Relaxed structures: HfMoN2

The amount of W in HfMoN2 was varied, by putting it in place of one Hf atom in cells of 32 and 16 atoms. In each cell the atoms and the lattice relaxed.

HfMoN2 (P-6m2), relaxed in HSE06:
{"group": "P-6m2", "cell": {"a": 3.602, "c": 4.433}, "sites": [["Hf", "1d", "1/3", "2/3", 0.5], ["Mo", "1e", "2/3", "1/3", 0], ["N", "1c", "1/3", "2/3", 0], ["N", "1f", "2/3", "1/3", 0.5]]}

W substituting for Hf in HfMoN2 (P-6m2), 12.5% W, relaxed in r2SCAN:
{"group": "P3m1", "cell": {"a": 7.215, "c": 8.86}, "sites": [["Hf", "1a", 0, 0, 0.9371], ["Hf", "3d", 0.0006, 0.5003, 0.4684], ["Hf", "3d", 0.0007, 0.5004, 0.9754], ["Mo", "1c", "2/3", "1/3", 0.2263], ["Mo", "1c", "2/3", "1/3", 0.7244], ["Mo", "3d", 0.1565, 0.3129, 0.2326], ["Mo", "3d", 0.1743, 0.3485, 0.7216], ["N", "1a", 0, 0, 0.1939], ["N", "1a", 0, 0, 0.6895], ["N", "1c", "2/3", "1/3", 0.4757], ["N", "1c", "2/3", "1/3", 0.9741], ["N", "3d", 0.0107, 0.5054, 0.2217], ["N", "3d", 0.1582, 0.3163, 0.4775], ["N", "3d", 0.1654, 0.3309, 0.9767], ["N", "3d", 0.503, 0.006, 0.7218], ["W", "1a", 0, 0, 0.4445]]}

W substituting for Hf in HfMoN2 (P-6m2), 12.5% W, relaxed in PBEsol:
{"group": "P3m1", "cell": {"a": 7.187, "c": 8.764}, "sites": [["Hf", "1a", 0, 0, 0.9436], ["Hf", "3d", 0.0012, 0.5006, 0.9747], ["Hf", "3d", 0.0027, 0.5014, 0.4703], ["Mo", "1c", "2/3", "1/3", 0.225], ["Mo", "1c", "2/3", "1/3", 0.7231], ["Mo", "3d", 0.1606, 0.3213, 0.2295], ["Mo", "3d", 0.1721, 0.3442, 0.7218], ["N", "1a", 0, 0, 0.1964], ["N", "1a", 0, 0, 0.6919], ["N", "1c", "2/3", "1/3", 0.4747], ["N", "1c", "2/3", "1/3", 0.9735], ["N", "3d", 0.0039, 0.502, 0.2227], ["N", "3d", 0.1573, 0.3145, 0.477], ["N", "3d", 0.1653, 0.3306, 0.9756], ["N", "3d", 0.5018, 0.0036, 0.7224], ["W", "1a", 0, 0, 0.4428]]}

W substituting for Hf in HfMoN2 (P-6m2), 12.5% W, relaxed in HSE06:
{"group": "P3m1", "cell": {"a": 7.186, "c": 8.841}, "sites": [["Hf", "1a", 0, 0, 0.9341], ["Hf", "3d", 0.0007, 0.5004, 0.9751], ["Hf", "3d", 0.5002, 0.0004, 0.467], ["Mo", "1c", "2/3", "1/3", 0.2269], ["Mo", "1c", "2/3", "1/3", 0.7256], ["Mo", "3d", 0.1553, 0.3105, 0.232], ["Mo", "3d", 0.1758, 0.3516, 0.7218], ["N", "1a", 0, 0, 0.1996], ["N", "1a", 0, 0, 0.6899], ["N", "1c", "2/3", "1/3", 0.4767], ["N", "1c", "2/3", "1/3", 0.9744], ["N", "3d", 0.0135, 0.5068, 0.221], ["N", "3d", 0.1574, 0.3148, 0.4775], ["N", "3d", 0.1649, 0.3298, 0.9778], ["N", "3d", 0.5031, 0.0061, 0.721], ["W", "1a", 0, 0, 0.4457]]}

W substituting for Hf in HfMoN2 (P-6m2), 25% W, relaxed in r2SCAN:
16
Lattice="-3.5304 0.0834 -4.4079 3.5304 0.0834 -4.4079 3.5304 -6.3548 0.1198" pbc="T T T"
N 3.519 -3.927 -6.866
Mo -0.012 -1.942 -6.842
N 1.712 -0.908 -6.805
Mo 1.845 -5.198 -6.633
W 3.519 -4.252 -4.805
Hf -0.012 -4.163 -4.683
N 3.519 -2.256 -4.644
N -0.012 -2.076 -4.616
Hf -1.803 -0.968 -4.603
Hf 1.78 -0.968 -4.603
N 1.821 -5.209 -4.4
N 5.217 -5.209 -4.4
N 3.519 -4.136 -2.505
Mo -0.012 -1.889 -2.393
N 1.795 -0.991 -2.397
Mo 1.662 -5.281 -2.225

W substituting for Hf in HfMoN2 (P-6m2), 25% W, relaxed in PBEsol:
16
Lattice="-3.5219 0.0652 -4.3655 3.5219 0.0652 -4.3655 3.5219 -6.3136 0.0932" pbc="T T T"
N 3.51 -3.967 -6.825
Mo -0.012 -1.984 -6.76
N 1.719 -0.923 -6.743
Mo 1.835 -5.175 -6.6
W 3.51 -4.216 -4.745
Hf -0.012 -4.147 -4.656
N 3.51 -2.23 -4.591
N -0.012 -2.074 -4.571
Hf -1.793 -0.977 -4.561
Hf 1.77 -0.977 -4.561
N 1.819 -5.179 -4.395
N 5.202 -5.179 -4.395
N 3.51 -4.152 -2.516
Mo -0.012 -1.942 -2.383
N 1.78 -0.988 -2.377
Mo 1.664 -5.24 -2.235

W substituting for Hf in HfMoN2 (P-6m2), 25% W, relaxed in HSE06:
16
Lattice="-3.5222 0.0844 -4.3851 3.5222 0.0844 -4.3851 3.5222 -6.3445 0.1209" pbc="T T T"
N 3.511 -3.921 -6.799
Mo -0.012 -1.911 -6.821
N 1.703 -0.945 -6.778
Mo 1.847 -5.251 -6.602
W 3.511 -4.246 -4.774
Hf -0.012 -4.147 -4.64
N 3.511 -2.266 -4.635
N -0.012 -2.069 -4.596
Hf -1.801 -0.934 -4.585
Hf 1.778 -0.934 -4.585
N 1.826 -5.154 -4.378
N 5.195 -5.154 -4.378
N 3.511 -4.124 -2.459
Mo -0.012 -1.852 -2.385
N 1.796 -1.029 -2.393
Mo 1.652 -5.336 -2.217
